Relaxed structures: In2Ga2PSb3

One point defect at a time was put into In2Ga2PSb3: In vacancy; Ga-on-Sb antisite (next to 6 Ga); In interstitial. The perfect cell has 32 atoms. Its lattice was held, and the atoms relaxed.

A neutral In vacancy in In2Ga2PSb3 (R-3m), 32-atom cell, relaxed in r2SCAN:
{"group": "R3m", "cell": {"a": 8.013, "c": 41.487}, "sites": [["Ga", "3a", 0, 0, 0.3785], ["Ga", "3a", 0, 0, 0.6249], ["Ga", "9b", 0.1672, 0.3343, 0.9574], ["Ga", "9b", 0.1677, 0.3355, 0.709], ["In", "3a", 0, 0, 0.8684], ["In", "9b", 0.0082, 0.5041, 0.8668], ["In", "9b", 0.1677, 0.3354, 0.4639], ["P", "3a", 0, 0, 0.5002], ["P", "9b", 0.0137, 0.5068, 0.5019], ["Sb", "3a", 0, 0, 0.0001], ["Sb", "3a", 0, 0, 0.2522], ["Sb", "3a", 0, 0, 0.7457], ["Sb", "9b", 0.0013, 0.5006, 0.7474], ["Sb", "9b", 0.0018, 0.5009, 0.2534], ["Sb", "9b", 0.0043, 0.5021, 0]]}

A neutral In vacancy in In2Ga2PSb3 (R-3m), 32-atom cell, relaxed in PBEsol:
{"group": "R3m", "cell": {"a": 7.907, "c": 41.621}, "sites": [["Ga", "3a", 0, 0, 0.3864], ["Ga", "3a", 0, 0, 0.6335], ["Ga", "9b", 0.1726, 0.3453, 0.9548], ["Ga", "9b", 0.174, 0.3479, 0.7053], ["In", "3a", 0, 0, 0.8727], ["In", "9b", 0.1673, 0.3347, 0.1977], ["In", "9b", 0.1747, 0.3494, 0.4626], ["P", "3a", 0, 0, 0.4957], ["P", "9b", 0.0224, 0.5112, 0.5033], ["Sb", "3a", 0, 0, 0.2475], ["Sb", "3a", 0, 0, 0.741], ["Sb", "3a", 0, 0, 0.9948], ["Sb", "9b", 0.027, 0.5135, 0.2533], ["Sb", "9b", 0.0341, 0.517, 0.0021], ["Sb", "9b", 0.0593, 0.5297, 0.7534]]}

A neutral Ga-on-Sb antisite (next to 6 Ga) in In2Ga2PSb3 (R-3m), 32-atom cell, relaxed in r2SCAN:
{"group": "R-3m", "cell": {"a": 8.013, "c": 41.487}, "sites": [["Ga", "3a", 0, 0, 0], ["Ga", "6c", 0, 0, 0.3755], ["Ga", "18h", 0.007, 0.5035, 0.376], ["In", "6c", 0, 0, 0.1302], ["In", "18h", 0.0002, 0.5001, 0.8695], ["P", "3b", 0, 0, 0.5], ["P", "9d", 0, 0.5, 0.5], ["Sb", "6c", 0, 0, 0.2529], ["Sb", "9e", 0, 0.5, 0], ["Sb", "18h", 0.0012, 0.5006, 0.7458]]}

A neutral Ga-on-Sb antisite (next to 6 Ga) in In2Ga2PSb3 (R-3m), 32-atom cell, relaxed in PBEsol:
{"group": "R-3m", "cell": {"a": 7.907, "c": 41.621}, "sites": [["Ga", "3b", 0, 0, 0.5], ["Ga", "6c", 0, 0, 0.1248], ["Ga", "18h", 0.0011, 0.5005, 0.8751], ["In", "6c", 0, 0, 0.3696], ["In", "18h", 0.0005, 0.5002, 0.3693], ["P", "3a", 0, 0, 0], ["P", "9e", 0, 0.5, 0], ["Sb", "6c", 0, 0, 0.2469], ["Sb", "9d", 0, 0.5, 0.5], ["Sb", "18h", 0.0003, 0.5002, 0.7535]]}

A neutral In interstitial in In2Ga2PSb3 (R-3m), 32-atom cell, relaxed in r2SCAN:
33
Lattice="8.0134 0 0 4.0067 -6.9398 0 0 -4.6265 -13.8289" pbc="T T T"
P 4.192 -11.496 -13.762
P 8.189 -11.465 -13.754
P 2.157 -7.97 -13.761
P 6.179 -8 -13.822
In 4.155 -9.167 -12.325
In 8.158 -9.144 -12.313
In 2.163 -5.69 -12.272
In 6.177 -5.714 -12.314
Sb 10.078 -10.377 -10.333
Sb 6.07 -10.339 -10.311
Sb 4.098 -6.922 -10.31
Sb 8.079 -6.902 -10.168
Ga 6.094 -8.048 -8.815
Ga 10.147 -7.964 -8.819
Ga 4.064 -4.592 -8.821
Ga 8.195 -4.581 -8.819
Sb 5.788 -5.878 -6.959
Sb 2.038 -5.764 -7.028
Sb 7.095 -2.845 -7.036
Sb 3.816 -2.452 -6.964
Ga 5.247 -8.537 -6.258
In 8.06 -6.912 -5.252
Ga 3.958 -6.582 -4.995
Ga 2.289 -3.696 -5.004
Ga 6.326 -3.287 -4.535
Sb 6.05 -8.074 -3.483
Sb 10.178 -7.853 -3.425
Sb 8.305 -4.606 -3.426
Sb 4.283 -4.464 -3.399
In 6.205 -5.757 -1.422
In 4.128 -2.158 -1.42
In 8.159 -2.229 -1.447
In 10.214 -5.668 -1.322

A neutral In interstitial in In2Ga2PSb3 (R-3m), 32-atom cell, relaxed in PBEsol:
33
Lattice="7.9069 0 0 3.9534 -6.8476 0 0 -4.565 -13.8737" pbc="T T T"
P 5.939 -7.983 -13.831
P 4.064 -11.313 -13.729
P 2.119 -7.942 -13.732
In 7.954 -9.171 -12.41
In 5.917 -5.645 -12.406
In 2.158 -5.602 -12.333
In 4.049 -9.073 -12.178
Sb 7.925 -6.838 -10.531
Sb 5.879 -3.451 -10.338
Sb 4.039 -6.764 -10.216
Sb 2.093 -3.389 -10.219
Ga 9.839 -7.909 -8.916
Ga 7.954 -4.64 -8.922
Ga 6.101 -7.89 -8.838
Ga 4.029 -4.52 -8.581
Sb 7.489 -2.526 -7.164
Sb 1.986 -5.698 -7.1
Sb 8.2 -9.102 -6.909
Sb 6.102 -5.469 -6.914
Ga 5.697 -8.125 -6.224
Ga 3.774 -6.693 -5.222
Ga 2.02 -3.657 -5.214
In 8.073 -6.751 -4.949
Ga 6.117 -3.319 -4.907
Sb 4.061 -4.507 -3.634
Sb 1.92 -1.173 -3.369
Sb 10.162 -7.935 -3.315
Sb 8.092 -4.354 -3.311
In 5.951 -5.662 -1.486
In 4.004 -2.285 -1.49
In 10.067 -5.602 -1.405
In 8.002 -2.226 -1.177
P 7.99 -6.8 -0.077
